Relaxed structures: MgTi2O4

Biaxial strain was applied to MgTi2O4 in the (001) plane. Positive strain is tensile. The atoms and the rest of the lattice relaxed, so that the only stress is the imposed one.

MgTi2O4 (Fd-3m), relaxed in PBE+D2 (Quantum ESPRESSO):
{"group": "Fd-3m", "origin": 2, "cell": {"a": 8.462}, "sites": [["Mg", "8b", 0.125, 0.125, 0.625], ["O", "32e", 0.0079, 0.0079, 0.2421], ["Ti", "16c", 0, 0, 0]]}

MgTi2O4 (Fd-3m), relaxed in PBE (SIESTA):
{"group": "Fd-3m", "origin": 2, "cell": {"a": 8.547}, "sites": [["Mg", "8b", 0.125, 0.125, 0.625], ["O", "32e", 0.0089, 0.0089, 0.2411], ["Ti", "16c", 0, 0, 0]]}

MgTi2O4 (Fd-3m), -0.8% biaxial strain in the (001) plane, relaxed in r2SCAN (VASP):
{"group": "I4_1/amd", "origin": 2, "cell": {"a": 5.936, "c": 8.543}, "sites": [["Mg", "4b", 0, 0.25, 0.375], ["O", "16h", 0, 0.0137, 0.7601], ["Ti", "8c", 0, 0, 0]]}

MgTi2O4 (Fd-3m), -0.8% biaxial strain in the (001) plane, relaxed in PBEsol (VASP):
{"group": "I4_1/amd", "origin": 2, "cell": {"a": 5.914, "c": 8.515}, "sites": [["Mg", "4b", 0, 0.25, 0.375], ["O", "16h", 0, 0.0141, 0.7605], ["Ti", "8c", 0, 0, 0]]}

MgTi2O4 (Fd-3m), -0.8% biaxial strain in the (001) plane, relaxed in PBE (SIESTA):
{"group": "I4_1/amd", "origin": 2, "cell": {"a": 5.996, "c": 8.631}, "sites": [["Mg", "4b", 0, 0.25, 0.375], ["O", "16h", 0, 0.0154, 0.761], ["Ti", "8c", 0, 0, 0]]}

MgTi2O4 (Fd-3m), -1.6% biaxial strain in the (001) plane, relaxed in r2SCAN (VASP):
{"group": "I4_1/amd", "origin": 2, "cell": {"a": 5.888, "c": 8.621}, "sites": [["Mg", "4b", 0, 0.25, 0.375], ["O", "16h", 0, 0.0112, 0.7621], ["Ti", "8c", 0, 0, 0]]}

MgTi2O4 (Fd-3m), -1.6% biaxial strain in the (001) plane, relaxed in PBEsol (VASP):
{"group": "I4_1/amd", "origin": 2, "cell": {"a": 5.866, "c": 8.597}, "sites": [["Mg", "4b", 0, 0.25, 0.375], ["O", "16h", 0, 0.0116, 0.7626], ["Ti", "8c", 0, 0, 0]]}

MgTi2O4 (Fd-3m), -1.6% biaxial strain in the (001) plane, relaxed in PBE (SIESTA):
{"group": "I4_1/amd", "origin": 2, "cell": {"a": 5.947, "c": 8.708}, "sites": [["Mg", "4b", 0, 0.25, 0.375], ["O", "16h", 0, 0.013, 0.763], ["Ti", "8c", 0, 0, 0]]}

MgTi2O4 (Fd-3m), -2.4% biaxial strain in the (001) plane, relaxed in r2SCAN (VASP):
{"group": "I4_1/amd", "origin": 2, "cell": {"a": 5.84, "c": 8.697}, "sites": [["Mg", "4b", 0, 0.25, 0.375], ["O", "16h", 0, 0.0087, 0.764], ["Ti", "8c", 0, 0, 0]]}

MgTi2O4 (Fd-3m), -2.4% biaxial strain in the (001) plane, relaxed in PBEsol (VASP):
{"group": "I4_1/amd", "origin": 2, "cell": {"a": 5.818, "c": 8.676}, "sites": [["Mg", "4b", 0, 0.25, 0.375], ["O", "16h", 0, 0.009, 0.7646], ["Ti", "8c", 0, 0, 0]]}

MgTi2O4 (Fd-3m), -2.4% biaxial strain in the (001) plane, relaxed in PBE+D2 (Quantum ESPRESSO):
{"group": "I4_1/amd", "origin": 2, "cell": {"a": 5.84, "c": 8.712}, "sites": [["Mg", "4b", 0, 0.25, 0.375], ["O", "16h", 0, 0.008, 0.7644], ["Ti", "8c", 0, 0, 0]]}

MgTi2O4 (Fd-3m), -2.4% biaxial strain in the (001) plane, relaxed in PBE (SIESTA):
{"group": "I4_1/amd", "origin": 2, "cell": {"a": 5.899, "c": 8.788}, "sites": [["Mg", "4b", 0, 0.25, 0.375], ["O", "16h", 0, 0.0104, 0.765], ["Ti", "8c", 0, 0, 0]]}

MgTi2O4 (Fd-3m), -2.4% biaxial strain in the (001) plane, other dimensions held, relaxed in r2SCAN (VASP):
{"group": "I4_1/amd", "origin": 2, "cell": {"a": 5.84, "c": 8.462}, "sites": [["Mg", "4b", 0, 0.25, 0.375], ["O", "16h", 0, 0.011, 0.7605], ["Ti", "8c", 0, 0, 0]]}

MgTi2O4 (Fd-3m), -2.4% biaxial strain in the (001) plane, other dimensions held, relaxed in PBEsol (VASP):
{"group": "I4_1/amd", "origin": 2, "cell": {"a": 5.818, "c": 8.431}, "sites": [["Mg", "4b", 0, 0.25, 0.375], ["O", "16h", 0, 0.0115, 0.7609], ["Ti", "8c", 0, 0, 0]]}

MgTi2O4 (Fd-3m), -2.4% biaxial strain in the (001) plane, other dimensions held, relaxed in PBE (SIESTA):
{"group": "I4_1/amd", "origin": 2, "cell": {"a": 5.899, "c": 8.547}, "sites": [["Mg", "4b", 0, 0.25, 0.375], ["O", "16h", 0, 0.0127, 0.7614], ["Ti", "8c", 0, 0, 0]]}
